Crystal record: Ta4WTe10 (R3m)

This crystal was built from Ta4MoSe10 (R3m) by replacing Se by Te, then replacing Mo by W.

The geometry is from r2SCAN+rVV10 (our DFT code, 500 eV cutoff) under symmetry constraints. Single-point runs followed with N12 (VASP). Values from rVV10 (our DFT code) follow a separate relaxation.

Computing times, on virtual CPUs of a shared AMD EPYC server
Method | k-points | One run
r2SCAN+rVV10 (our DFT code) | 9×9×9 | 2.5 min on 6 CPUs
r2SCAN+rVV10 (VASP) | 9×9×9 | not given
rVV10 (our DFT code) | 9×9×9 | 5.3 min on 2 CPUs
N12 (VASP) | 9×9×9 | not given
r2SCAN (our DFT code) | 9×9×9 | 2.1 min on 4 CPUs
One run is the wall time to compute the 15-atom cell from scratch, at fixed geometry with those k-points, plus any analysis of its bands, orbitals and charges, which differs between methods.

N12 is a nonseparable gradient functional of the Minnesota family, fitted to molecules and solids. The density of states is a broadened average over interpolated bands, and can be 20% or more from the value at the Fermi level itself.

The crystal is trigonal, R3m (No. 160, hexagonal axes), with a = 3.660 Å, c = 104.650 Å. Its sites are Te 3a (0, 0, 0.0495), 3a (0, 0, 0.0843), 3a (0, 0, 0.2491), 3a (0, 0, 0.2839), 3a (0, 0, 0.4501), 3a (0, 0, 0.4836), 3a (0, 0, 0.6493), 3a (0, 0, 0.6841), 3a (0, 0, 0.8490), 3a (0, 0, 0.8837); W 3a (0, 0, 0.8002); Ta 3a (0, 0, 0), 3a (0, 0, 0.1997), 3a (0, 0, 0.4002), 3a (0, 0, 0.5998).

Method | Formation energy (eV/atom) | Volume per atom (Å³) | Density of states within 0.4 eV of E_F (states/eV per atom)
r2SCAN+rVV10 | −0.323 | 26.97 | 0.55
rVV10 | −0.180 | 27.80 | 0.62
N12 | n/a | n/a | 0.60

It has no band gap in r2SCAN+rVV10, and the states at the Fermi level are mainly Ta d and Te p.